ZnPtH6 (R-3)

This crystal was modelled from PdPtF6 (R-3) by replacing F by H, then replacing Pd by Zn.

How was it computed?
We optimised the atoms and lattice with plane-wave r2SCAN in our DFT code, keeping the symmetry. For comparison we relaxed it with the hybrid HSE06 (our DFT code) and PBEsol (our DFT code).

Computing times, on virtual CPUs of a shared AMD EPYC server
Method | k-points | One run
r2SCAN (our DFT code) | 9×9×9 | 27 s on 1 CPU
PBEsol (our DFT code) | 9×9×9 | 18 s on 1 CPU
rSCAN (VASP) | 9×9×9 | not given
mBEEF (VASP) | 9×9×9 | not given
HSE06 (our DFT code) | 9×9×9 | 36 s on 4 CPUs
One run is the wall time to compute the 8-atom cell from scratch, at fixed geometry with those k-points, plus any analysis of its bands, orbitals and charges, which differs between methods.

A machine-learned potential finds that this structure, once disturbed, distorts and gains at least 82 meV per atom. Spin-orbit coupling is left out of the properties listed below, though the crystal holds Pt.

Where are the atoms?
The crystal is trigonal (R-3). Its primitive cell in extended XYZ format, in Å:
8
Lattice="-3.8796 -2.255 1.3019 -3.8796 2.255 1.3019 -3.8796 0 -2.6038" pbc="T T T"
H -6.749 -1.343 -0.108
H -4.89 1.343 0.108
H -6.749 0.765 -1.109
H -4.89 -0.765 1.109
H -6.749 0.578 1.217
H -4.89 -0.578 -1.217
Zn 0 0 0
Pt -5.819 0 0

What does the calculation predict?
Band gap (eV): r2SCAN gives 0.50, HSE06 gives 1.17, PBEsol gives 0.24
Formation energy (eV/atom): r2SCAN gives 0.064, HSE06 gives 0.057, PBEsol gives 0.057
Volume per atom (Å³): r2SCAN gives 8.54, HSE06 gives 8.63, PBEsol gives 8.16
Bulk modulus (GPa): HSE06 gives 29, PBEsol gives 33

In r2SCAN the gap is indirect; the valence edge is mainly H s; the conduction edge is mainly Zn s and Pt d. The machine-learned potential SevenNet-l3i5 disagrees on the volume per atom, giving 10.09 Å³.

What is known of its stability?
At 0 K, r2SCAN finds no imaginary vibration at the zone centre, though PBEsol finds it unstable, with imaginary vibration at the zone centre (down to 49i cm⁻¹). In r2SCAN it is unstable against its elements.